Relaxed structures: YAgSnTe3

One point defect at a time was put into YAgSnTe3: Ag vacancy; Y-on-Ag antisite; Te vacancy (next to 2 Sn and 3 Y). The perfect cell has 24 atoms. Its lattice was held, and the atoms relaxed.

YAgSnTe3 (P21/m), relaxed in r2SCAN:
{"group": "P2_1/m", "cell": {"a": 8.742, "b": 4.32, "c": 10.047, "beta": 103.89}, "sites": [["Ag", "2e", 0.0805, 0.75, 0.0836], ["Sn", "2e", 0.1997, 0.75, 0.7643], ["Te", "2e", 0.0829, 0.75, 0.3622], ["Te", "2e", 0.2667, 0.25, 0.0121], ["Te", "2e", 0.4207, 0.25, 0.6497], ["Y", "2e", 0.322, 0.25, 0.3286]]}

YAgSnTe3 (P21/m), relaxed in PBEsol:
{"group": "P2_1/m", "cell": {"a": 8.746, "b": 4.262, "c": 9.665, "beta": 104.64}, "sites": [["Ag", "2e", 0.0842, 0.75, 0.0848], ["Sn", "2e", 0.1904, 0.75, 0.7404], ["Te", "2e", 0.0912, 0.75, 0.3753], ["Te", "2e", 0.2588, 0.25, 0.0024], ["Te", "2e", 0.424, 0.25, 0.6549], ["Y", "2e", 0.3222, 0.25, 0.3248]]}

YAgSnTe3 (P21/m), relaxed in r2SCAN+SOC:
{"group": "P2_1/m", "cell": {"a": 8.738, "b": 4.319, "c": 10.053, "beta": 103.91}, "sites": [["Ag", "2e", 0.0804, 0.75, 0.0836], ["Sn", "2e", 0.2, 0.75, 0.7651], ["Te", "2e", 0.0826, 0.75, 0.362], ["Te", "2e", 0.2671, 0.25, 0.0125], ["Te", "2e", 0.4207, 0.25, 0.6496], ["Y", "2e", 0.322, 0.25, 0.3288]]}

A neutral Ag vacancy in YAgSnTe3 (P21/m), 24-atom cell, relaxed in r2SCAN:
23
Lattice="0 -8.6402 0 8.7418 0 -0.0074 -2.4034 4.3201 9.7551" pbc="T T T"
Te 2.268 -7.522 0.219
Te 2.268 -3.279 0.219
Ag 0.55 -1.08 0.771
Sn 6.457 -7.59 2.233
Sn 6.457 -3.21 2.233
Y 2.053 -3.226 3.245
Y 2.053 1.066 3.245
Te 4.248 -1.08 3.43
Te -0.14 -5.4 3.535
Te 4.246 -5.4 3.451
Te -0.135 -1.08 3.534
Te 6.407 -3.199 6.236
Te 6.407 1.039 6.236
Te 2.103 -3.217 6.369
Te 2.103 1.057 6.369
Sn -0.154 -5.4 6.522
Y 4.275 -5.4 6.559
Y 4.262 -1.08 6.58
Sn -0.204 -1.08 7.807
Ag 5.924 -3.107 9.027
Ag 5.924 0.947 9.027
Te 4.105 3.24 9.636
Te 4.052 -1.08 9.664

A neutral Ag vacancy in YAgSnTe3 (P21/m), 24-atom cell, relaxed in PBEsol:
23
Lattice="0 -8.5247 0 8.7464 0 -0.0208 -2.42 4.2623 9.3571" pbc="T T T"
Ag 0.511 -1.066 0.773
Sn 6.523 -3.237 2.469
Sn 6.523 1.105 2.469
Y 2.046 -3.178 2.989
Y 2.046 1.047 2.989
Te 4.216 -5.328 3.215
Te 4.222 -1.066 3.221
Te -0.087 -5.328 3.507
Te -0.091 -1.066 3.518
Te 6.413 -3.186 5.827
Te 6.413 1.055 5.827
Te 2.107 -3.188 6.081
Te 2.107 1.057 6.081
Y 4.28 -5.328 6.309
Y 4.273 -1.066 6.327
Sn -0.11 -5.328 6.733
Sn -0.191 -1.066 7.052
Ag 5.811 -3.109 8.629
Ag 5.811 0.978 8.629
Te -0.213 -3.2 9.347
Te 4.064 -1.066 9.317
Te -0.213 1.069 9.347
Te 4.089 3.197 9.301

A neutral Y-on-Ag antisite in YAgSnTe3 (P21/m), 24-atom cell, relaxed in r2SCAN:
24
Lattice="0 -8.6402 0 8.7418 0 -0.0074 -2.4034 4.3201 9.7551" pbc="T T T"
Te 2.302 -7.784 0.19
Te 2.302 -3.016 0.19
Y 0.636 -5.4 0.426
Ag 0.289 -1.08 0.938
Sn 6.58 -3.213 2.795
Sn 6.58 1.053 2.795
Te 4.269 -5.4 3.34
Y 2.177 -3.16 3.305
Y 2.177 1 3.305
Te 0.081 -5.4 3.418
Te 4.353 -1.08 3.461
Te -0.052 -1.08 3.749
Te 6.449 -3.351 5.984
Te 6.449 1.191 5.984
Te 2.108 -3.179 6.361
Te 2.108 1.019 6.361
Y 4.145 -5.4 6.492
Y 4.391 -1.08 6.626
Sn -0.72 -1.08 7.136
Sn 0.126 3.24 7.413
Ag 5.666 -3.434 8.764
Ag 5.666 1.274 8.764
Te 4.077 -1.08 9.614
Te 3.901 3.24 9.559

A neutral Y-on-Ag antisite in YAgSnTe3 (P21/m), 24-atom cell, relaxed in PBEsol:
24
Lattice="0 -8.5247 0 8.7464 0 -0.0208 -2.42 4.2623 9.3571" pbc="T T T"
Te 2.235 -7.694 0.099
Te 2.235 -2.961 0.099
Y 0.618 -5.328 0.558
Ag 0.316 -1.066 0.973
Sn 6.648 -3.14 2.452
Sn 6.648 1.009 2.452
Te 4.26 -5.328 3.116
Y 2.188 -3.097 3.199
Te 4.371 -1.066 3.228
Y 2.188 0.966 3.199
Te 0.073 -5.328 3.49
Te -0.057 -1.066 3.725
Te 6.416 -3.332 5.7
Te 6.416 1.201 5.7
Y 4.109 -5.328 6.199
Te 2.101 -3.086 6.209
Te 2.101 0.955 6.209
Y 4.428 -1.066 6.303
Sn 0.009 -5.328 6.833
Sn -0.708 -1.066 6.924
Ag 5.683 -3.41 8.411
Ag 5.683 1.279 8.411
Te 4.082 -1.066 9.273
Te 3.875 3.197 9.275

A neutral Te vacancy (next to 2 Sn and 3 Y) in YAgSnTe3 (P21/m), 24-atom cell, relaxed in r2SCAN:
23
Lattice="0 -8.6402 0 8.7418 0 -0.0074 -2.4034 4.3201 9.7551" pbc="T T T"
Te 2.351 -7.492 0.113
Te 2.351 -3.308 0.113
Ag 0.592 -1.08 0.664
Ag 0.492 -5.4 0.798
Sn 6.064 -7.027 3.087
Sn 6.064 -3.774 3.087
Y 1.955 -3.121 3.114
Y 1.955 0.961 3.114
Te 4.176 -1.08 3.421
Te -0.046 -5.4 3.545
Te -0.166 -1.08 3.456
Te 6.485 -3.268 6.089
Te 6.485 1.107 6.089
Te 2.212 -3.341 6.19
Te 2.212 1.181 6.19
Sn 0.072 -1.08 6.468
Y 4.319 -1.08 6.572
Y 4.402 -5.4 6.701
Sn 0.025 3.24 7.733
Ag 5.81 -3.209 8.95
Ag 5.81 1.049 8.95
Te 4.074 -1.08 9.575
Te 4.163 3.24 9.593

A neutral Te vacancy (next to 2 Sn and 3 Y) in YAgSnTe3 (P21/m), 24-atom cell, relaxed in PBEsol:
23
Lattice="0 -8.5247 0 8.7464 0 -0.0208 -2.42 4.2623 9.3571" pbc="T T T"
Te 2.316 -7.377 -0.001
Te 2.316 -3.279 -0.001
Ag 0.625 -1.066 0.679
Ag 0.525 -5.328 0.808
Sn 6.064 -6.986 2.756
Sn 6.064 -3.67 2.756
Y 1.938 -3.093 2.975
Y 1.938 0.961 2.975
Te 4.184 -1.066 3.215
Te -0.144 -1.066 3.394
Te -0.088 -5.328 3.521
Te 6.494 -3.193 5.814
Te 6.494 1.062 5.814
Te 2.217 -3.285 6.005
Te 2.217 1.154 6.005
Y 4.324 -1.066 6.298
Y 4.418 -5.328 6.422
Sn 0.064 -1.066 6.601
Sn -0.08 3.197 7.046
Ag 5.792 -3.171 8.565
Ag 5.792 1.039 8.565
Te 4.068 -1.066 9.297
Te 4.175 3.197 9.307

A neutral Te vacancy (next to 2 Sn and 3 Y) in YAgSnTe3 (P21/m), 24-atom cell, relaxed in r2SCAN+SOC:
23
Lattice="0 -8.6378 0 8.7383 0 -0.0097 -2.4051 4.3189 9.7612" pbc="T T T"
Te 2.355 -7.487 0.115
Te 2.355 -3.311 0.115
Ag 0.594 -1.08 0.661
Ag 0.489 -5.399 0.798
Sn 6.052 -7.019 3.092
Sn 6.052 -3.778 3.092
Y 1.952 -3.121 3.116
Y 1.952 0.961 3.116
Te 4.171 -1.08 3.422
Te -0.047 -5.399 3.545
Te -0.171 -1.08 3.453
Te 6.482 -3.267 6.09
Te 6.482 1.107 6.09
Te 2.211 -3.341 6.19
Te 2.211 1.182 6.19
Sn 0.076 -1.08 6.463
Y 4.318 -1.08 6.573
Y 4.401 -5.399 6.705
Sn 0.021 3.239 7.752
Ag 5.808 -3.208 8.951
Ag 5.808 1.049 8.951
Te 4.07 -1.08 9.575
Te 4.158 3.239 9.599
